Relaxed structures: Mg2PtPd3

Films of Mg2PtPd3 with (010) faces were cut to different thicknesses. Each has the bulk's composition, and bare surfaces. Indices refer to the conventional cell of the ordered crystal (Cmmm). On the tetragonal axes of the simpler crystal in which Mg and Pt aren't told apart, (010) is of the type {110}. The in-plane lattice was held at the bulk's, and all atoms relaxed.

The (010) surface of Mg2PtPd3 (Cmmm), 6.1 Å film, relaxed in r2SCAN:
6
Lattice="3.7783 0 0 0 4.0136 0 0 0 17.0792" pbc="T T F"
Mg 0 0 6.568
Pd 1.889 2.007 6.569
Pd 1.889 0 8.54
Pt 0 2.007 8.54
Mg 0 0 10.511
Pd 1.889 2.007 10.51

The (010) surface of Mg2PtPd3 (Cmmm), 6.1 Å film, relaxed in PBEsol:
6
Lattice="3.7716 0 0 0 3.992 0 0 0 17.0792" pbc="T T F"
Mg 0 0 6.551
Pd 1.886 1.996 6.606
Pd 1.886 0 8.54
Pt 0 1.996 8.54
Mg 0 0 10.528
Pd 1.886 1.996 10.473

The (010) surface of Mg2PtPd3 (Cmmm), 6.1 Å film, relaxed in r2SCAN+SOC:
6
Lattice="3.7699 0 0 0 4.0152 0 0 0 17.0792" pbc="T T F"
Mg 0 0 6.553
Pd 1.885 2.008 6.577
Pd 1.885 0 8.54
Pt 0 2.008 8.54
Mg 0 0 10.526
Pd 1.885 2.008 10.502

The (010) surface of Mg2PtPd3 (Cmmm), 12.1 Å film, relaxed in r2SCAN:
12
Lattice="3.7783 0 0 0 4.0136 0 0 0 23.1297" pbc="T T F"
Mg 0 0 6.511
Pd 1.889 2.007 6.545
Pd 1.889 0 8.505
Pt 0 2.007 8.504
Mg 0 0 10.41
Pd 1.889 2.007 10.588
Pd 1.889 0 12.541
Mg 0 2.007 12.72
Pt 0 0 14.626
Pd 1.889 2.007 14.624
Pd 1.889 0 16.584
Mg 0 2.007 16.618

The (010) surface of Mg2PtPd3 (Cmmm), 12.1 Å film, relaxed in PBEsol:
12
Lattice="3.7716 0 0 0 3.992 0 0 0 23.1297" pbc="T T F"
Mg 0 0 6.527
Pd 1.886 1.996 6.607
Pd 1.886 0 8.532
Pt 0 1.996 8.533
Mg 0 0 10.43
Pd 1.886 1.996 10.587
Pd 1.886 0 12.543
Mg 0 1.996 12.7
Pt 0 0 14.597
Pd 1.886 1.996 14.597
Pd 1.886 0 16.523
Mg 0 1.996 16.602

The (010) surface of Mg2PtPd3 (Cmmm), 12.1 Å film, relaxed in r2SCAN+SOC:
12
Lattice="3.7699 0 0 0 4.0152 0 0 0 23.1297" pbc="T T F"
Mg 0 0 6.501
Pd 1.885 2.008 6.549
Pd 1.885 0 8.503
Pt 0 2.008 8.501
Mg 0 0 10.411
Pd 1.885 2.008 10.584
Pd 1.885 0 12.546
Mg 0 2.008 12.718
Pt 0 0 14.629
Pd 1.885 2.008 14.626
Pd 1.885 0 16.581
Mg 0 2.008 16.629

The (010) surface of Mg2PtPd3 (Cmmm), 18.2 Å film, relaxed in r2SCAN:
18
Lattice="3.7783 0 0 0 4.0136 0 0 0 29.1802" pbc="T T F"
Mg 0 0 6.486
Pd 1.889 2.007 6.516
Pd 1.889 0 8.477
Pt 0 2.007 8.478
Mg 0 0 10.379
Pd 1.889 2.007 10.568
Pd 1.889 0 12.527
Mg 0 2.007 12.682
Pt 0 0 14.59
Pd 1.889 2.007 14.59
Mg 0 2.007 16.498
Pd 1.889 0 16.653
Pd 1.889 2.007 18.613
Mg 0 0 18.802
Pd 1.889 0 20.703
Pt 0 2.007 20.703
Mg 0 0 22.695
Pd 1.889 2.007 22.664

The (010) surface of Mg2PtPd3 (Cmmm), 18.2 Å film, relaxed in PBEsol:
18
Lattice="3.7716 0 0 0 3.992 0 0 0 29.1802" pbc="T T F"
Mg 0 0 6.53
Pd 1.886 1.996 6.605
Pd 1.886 0 8.532
Pt 0 1.996 8.532
Mg 0 0 10.427
Pd 1.886 1.996 10.592
Pd 1.886 0 12.555
Mg 0 1.996 12.691
Pt 0 0 14.59
Pd 1.886 1.996 14.59
Mg 0 1.996 16.489
Pd 1.886 0 16.626
Pd 1.886 1.996 18.588
Mg 0 0 18.753
Pd 1.886 0 20.648
Pt 0 1.996 20.648
Pd 1.886 1.996 22.575
Mg 0 0 22.65

The (010) surface of Mg2PtPd3 (Cmmm), 18.2 Å film, relaxed in r2SCAN+SOC:
18
Lattice="3.7699 0 0 0 4.0152 0 0 0 29.1802" pbc="T T F"
Mg 0 0 6.476
Pd 1.885 2.008 6.519
Pd 1.885 0 8.476
Pt 0 2.008 8.473
Mg 0 0 10.382
Pd 1.885 2.008 10.561
Pd 1.885 0 12.528
Mg 0 2.008 12.681
Pt 0 0 14.59
Pd 1.885 2.008 14.59
Mg 0 2.008 16.499
Pd 1.885 0 16.652
Pd 1.885 2.008 18.619
Mg 0 0 18.798
Pd 1.885 0 20.704
Pt 0 2.008 20.707
Mg 0 0 22.704
Pd 1.885 2.008 22.661
